Crystal record: Ti6SnPb (Amm2)

Ti6SnPb was built from Ti3Sn (Cmcm) by replacing 50% of the Sn by Pb in an ordered pattern.

Method
The geometry is from r2SCAN (500 eV cutoff) under symmetry constraints. Values from the hybrid HSE06, PBEsol and the machine-learned potential MACE-MPA-0 follow a separate relaxation.

Computing times, on virtual CPUs of a shared AMD EPYC server
Method | k-points | One run
r2SCAN | 7×7×8 | 92 s on 1 CPU
PBEsol | 7×7×8 | 71 s on 1 CPU
r2SCAN+SOC | 7×7×8 | 2.4 min on 2 CPUs
HSE06 | 6×6×7 | 1.7 min on 6 CPUs
HISS | 6×6×7 | 2.5 min on 6 CPUs
MACE-MPA-0 | n/a | under 1 s on 1 CPU
One run is the wall time to compute the 8-atom cell from scratch, at fixed geometry with those k-points, plus any analysis of its bands, orbitals and charges, which differs between methods.

HSE06 tends to make a metal's bands too wide and its moments too large, so a GGA is often nearer to measurement. The density of states is a broadened average over interpolated bands, and can be 20% or more from the value at the Fermi level itself.

Structure
The crystal is orthorhombic (Amm2). Its primitive cell in extended XYZ format, in Å:
8
Lattice="2.8825 -5.2722 0 2.8825 5.2722 0 0 0 4.761" pbc="T T T"
Ti 2.883 -3.386 1.19
Ti 2.883 3.413 3.571
Ti 1.388 -0.773 1.19
Ti 4.393 0.757 3.571
Ti 1.372 0.757 3.571
Ti 4.377 -0.773 1.19
Pb 2.883 1.767 1.19
Sn 2.883 -1.764 3.571

Properties
Property | Method and value
Formation energy (eV/atom) | r2SCAN gives −0.231, HSE06 gives −0.201, PBEsol gives −0.240, MACE-MPA-0 gives −0.189
Volume per atom (Å³) | r2SCAN gives 18.09, HSE06 gives 17.88, PBEsol gives 17.62, MACE-MPA-0 gives 18.26
Bulk modulus (GPa) | PBEsol gives 122
Density of states within 0.4 eV of E_F (states/eV per atom) | r2SCAN gives 1.07, HSE06 gives 0.70, PBEsol gives 1.18
Shear modulus (GPa) | PBEsol gives 40
Debye temperature from elasticity (K) | PBEsol gives 302

It has no band gap in r2SCAN, and the states at the Fermi level are mainly Ti d. It has none in HSE06 or HISS either.

Stability
At 0 K, r2SCAN finds no imaginary vibration at the zone centre, though MACE-MPA-0 finds it unstable against strain.